Crystal record: Ru2CoPtAl4 (R-3m)

This crystal was modelled from Ru2CoNiAl4 (R-3m; itself made from RuNiAl2 by substitution) by replacing Ni by Pt.

The geometry is from PBEsol (GPAW, 650 eV cutoff) under symmetry constraints. Values from the machine-learned potential PET-OMat-S and LDA (VASP) follow a separate relaxation.

Computing times, on virtual CPUs of a shared server
Method | k-points | One run
PBEsol (GPAW) | 11×11×11 | 3.7 min on 8 CPUs
LDA (VASP) | 11×11×11 | not given
r2SCAN (VASP) | 11×11×11 | not given
PET-OMat-S | n/a | under 1 s on 1 CPU
One run is the wall time to compute the 8-atom cell from scratch, at fixed geometry with those k-points, plus any analysis of its bands, orbitals and charges, which differs between methods.

The density of states is a broadened average over interpolated bands, and can be 20% or more from the value at the Fermi level itself. The properties listed below are for a state with no moment on Co.

The crystal is trigonal (R-3m). Its primitive cell in POSCAR format:
Ru2CoPtAl4
1.0
-2.0894 -3.6189 0
-4.1787 0 0
0 2.4126 -6.8403
Al Co Pt Ru
4 1 1 2
Direct
0.2574 0.3713 0.8861
0.7591 0.1205 0.6386
0.2409 0.8795 0.3614
0.7426 0.6287 0.1139
0 0 0
0 0.5 0.5
0.499 0.7505 0.7485
0.501 0.2495 0.2515

Formation energy (eV/atom): PBEsol gives −0.774, PET-OMat-S gives −0.782, LDA gives −0.825
Volume per atom (Å³): PBEsol gives 12.93, PET-OMat-S gives 13.24, LDA gives 12.62
Bulk modulus (GPa): PET-OMat-S gives 192
Density of states at E_F (states/eV per atom): PBEsol gives 0.18, LDA gives 0.18

It has no band gap in PBEsol, and the states at the Fermi level are mainly Ru d and Co d.

At 0 K, PET-OMat-S finds no imaginary vibration in a supercell of 32 atoms.